AsGaO2S (P4mm)

This crystal was derived from BiGaO2S (P4mm) by replacing Bi by As.

HSE06: hybrid DFT (VASP), gave the structure
r2SCAN: meta-GGA DFT (VASP), relaxed for itself
RPA@r2SCAN: random-phase approximation (VASP), at the HSE06 geometry

Computing times, on virtual CPUs of a shared Intel Xeon server
Method | k-points | One run
HSE06 (VASP) | 4×4×3 | not given
r2SCAN (VASP) | 6×6×4 | not given
SCAN (GPAW) | 6×6×4 | 64 s on 2 CPUs
DD-PBE0 (VASP) | 4×4×3 | not given
RPA@r2SCAN (VASP) | n/a | not given
One run is the wall time to compute the 5-atom cell from scratch, at fixed geometry with those k-points, plus any analysis of its bands, orbitals and charges, which differs between methods. One run of DD-PBE0 (VASP) leaves out the run for its permittivity. Semilocal runs correct the energies, forces and stresses of HSE06 (VASP) for a coarse k-mesh, and a single run's time leaves them out. The RPA's time for a cell covers about twenty starts of its program, on the primitive cell and several k-meshes, which count as one run.

A machine-learned potential finds that this structure, once disturbed, distorts and gains at least 97 meV per atom. The formation energy's elemental references include the S8 molecule. The RPA's numerical error is about 5 meV per atom in a crystal with a clear gap and 15 in one without, or at times three times that, so it doesn't resolve smaller differences. The HSE06 k-mesh is coarse, which can put its gap about 0.05 eV off.

The crystal is tetragonal (P4mm). Its primitive cell in extended XYZ format, in Å:
5
Lattice="3.5898 0 0 0 3.5898 0 0 0 5.4766" pbc="T T T"
O 1.795 0 1.271
O 0 1.795 1.271
S 1.795 1.795 4.271
Ga 1.795 1.795 2.082
As 0 0 0.134

Ga has 4 O at 1.97 and 1 S at 2.19 Å; As has 4 O at 2.12 Å.

Property | Method and value
Band gap (eV) | HSE06 gives 1.75, r2SCAN gives 1.21
Formation energy (eV/atom) | HSE06 gives −0.949, r2SCAN gives −1.053, RPA@r2SCAN gives −1.106
Volume per atom (Å³) | HSE06 gives 14.12, r2SCAN gives 14.26
Harmonic-mean electron mass (m_e) | r2SCAN gives 0.257
Harmonic-mean hole mass (m_e) | r2SCAN gives 0.57

In HSE06 the gap is indirect; the valence edge is mainly S p. VdW-DF2 in the program VASP disagrees on the volume per atom, giving 15.91 Å³.

At 0 K, PBEsol in the program Quantum ESPRESSO finds it unstable, with imaginary vibration at the zone centre (down to 175i cm⁻¹).